Relaxed structures: NbCrP

In NbCrP, one P atom in 9 (next to 6 Cr and 3 Nb) was replaced by Cl or As. All runs used one cell of 27 atoms, in which the atoms and the lattice relaxed.

NbCrP (P31m), spin-polarized, relaxed in r2SCAN:
{"group": "P31m", "cell": {"a": 6.442, "c": 3.322}, "sites": [["Cr", "3c", 0, 0.7502, 0.4997], ["Nb", "3c", 0, 0.4045, 0.0003], ["P", "1a", 0, 0, 0.9996], ["P", "2b", "1/3", "2/3", 0.5002]]}

NbCrP (P31m), spin-polarized, relaxed in PBEsol:
{"group": "P31m", "cell": {"a": 6.372, "c": 3.341}, "sites": [["Cr", "3c", 0, 0.7522, 0.5], ["Nb", "3c", 0, 0.4064, 0], ["P", "1a", 0, 0, 0.0001], ["P", "2b", "1/3", "2/3", 0.5]]}

NbCrP (P31m), spin-polarized, relaxed in r2SCAN+rVV10:
{"group": "P31m", "cell": {"a": 6.43, "c": 3.315}, "sites": [["Cr", "3c", 0, 0.7501, 0.4997], ["Nb", "3c", 0, 0.4045, 0.0003], ["P", "1a", 0, 0, 0.9996], ["P", "2b", "1/3", "2/3", 0.5002]]}

Cl substituting for P (next to 6 Cr and 3 Nb) in NbCrP (P31m), 1 in 9, spin-polarized, relaxed in r2SCAN:
{"group": "R3m", "cell": {"a": 11.027, "c": 10.356}, "sites": [["Cl", "3a", 0, 0, 0.0184], ["Cr", "9b", 0.1605, 0.0802, 0.8284], ["Cr", "9b", 0.1669, 0.0835, 0.181], ["Cr", "9b", 0.1689, 0.0845, 0.4886], ["Nb", "9b", 0.0569, 0.5284, 0.9982], ["Nb", "9b", 0.059, 0.5295, 0.33], ["Nb", "9b", 0.0644, 0.5322, 0.6716], ["P", "3a", 0, 0, 0.3359], ["P", "3a", 0, 0, 0.6531], ["P", "18c", 0.0017, 0.3311, 0.8332]]}

Cl substituting for P (next to 6 Cr and 3 Nb) in NbCrP (P31m), 1 in 9, spin-polarized, relaxed in PBEsol:
{"group": "R3m", "cell": {"a": 11.001, "c": 10.087}, "sites": [["Cl", "3a", 0, 0, 0.0029], ["Cr", "9b", 0.1602, 0.0801, 0.8341], ["Cr", "9b", 0.1666, 0.0833, 0.1764], ["Cr", "9b", 0.167, 0.0835, 0.4903], ["Nb", "9b", 0.0574, 0.5287, 0.999], ["Nb", "9b", 0.0619, 0.5309, 0.3337], ["Nb", "9b", 0.0622, 0.5311, 0.6674], ["P", "3a", 0, 0, 0.3336], ["P", "3a", 0, 0, 0.6601], ["P", "18c", 0.0024, 0.3349, 0.5001]]}

As substituting for P (next to 6 Cr and 3 Nb) in NbCrP (P31m), 1 in 9, spin-polarized, relaxed in r2SCAN:
{"group": "R3m", "cell": {"a": 11.14, "c": 10.119}, "sites": [["As", "3a", 0, 0, 0.0003], ["Cr", "9b", 0.1669, 0.0834, 0.1835], ["Cr", "9b", 0.1673, 0.0837, 0.8169], ["Cr", "9b", 0.1687, 0.0843, 0.5023], ["Nb", "9b", 0.0574, 0.5287, 0.3308], ["Nb", "9b", 0.0622, 0.5311, 0.6661], ["Nb", "9b", 0.0636, 0.5318, 0.0008], ["P", "3a", 0, 0, 0.342], ["P", "3a", 0, 0, 0.6606], ["P", "18c", 0.0022, 0.3338, 0.8326]]}

As substituting for P (next to 6 Cr and 3 Nb) in NbCrP (P31m), 1 in 9, spin-polarized, relaxed in PBEsol:
{"group": "R3m", "cell": {"a": 11.064, "c": 10.081}, "sites": [["As", "3a", 0, 0, 0.9997], ["Cr", "9b", 0.166, 0.083, 0.1824], ["Cr", "9b", 0.1668, 0.0834, 0.817], ["Cr", "9b", 0.1686, 0.0843, 0.5025], ["Nb", "9b", 0.056, 0.528, 0.3308], ["Nb", "9b", 0.0619, 0.5309, 0.6666], ["Nb", "9b", 0.063, 0.5315, 0.001], ["P", "3a", 0, 0, 0.3421], ["P", "3a", 0, 0, 0.6603], ["P", "18c", 0.0022, 0.3339, 0.8328]]}

As substituting for P (next to 6 Cr and 3 Nb) in NbCrP (P31m), 1 in 9, spin-polarized, relaxed in r2SCAN+rVV10:
{"group": "R3m", "cell": {"a": 11.117, "c": 10.097}, "sites": [["As", "3a", 0, 0, 0.0002], ["Cr", "9b", 0.1668, 0.0834, 0.1833], ["Cr", "9b", 0.1673, 0.0836, 0.8171], ["Cr", "9b", 0.1687, 0.0844, 0.5022], ["Nb", "9b", 0.0572, 0.5286, 0.3308], ["Nb", "9b", 0.0623, 0.5312, 0.6662], ["Nb", "9b", 0.0635, 0.5318, 0.0008], ["P", "3a", 0, 0, 0.342], ["P", "3a", 0, 0, 0.6605], ["P", "18c", 0.0023, 0.3338, 0.8326]]}
